Relaxed structures: Li4Au2AgAl

In Li4Au2AgAl, every Au atom was replaced by Cu, Pd or Pt. Each began in the structure of Li4Au2AgAl, and the atoms and the lattice relaxed within its symmetry.

Li4Pd2AgAl (R-3m), held on the lattice of Li4Au2AgAl, relaxed in PBEsol (VASP):
{"group": "R-3m", "cell": {"a": 4.324, "c": 21.214}, "sites": [["Ag", "3b", 0, 0, 0.5], ["Al", "3a", 0, 0, 0], ["Li", "6c", 0, 0, 0.1286], ["Li", "6c", 0, 0, 0.3791], ["Pd", "6c", 0, 0, 0.2588]]}
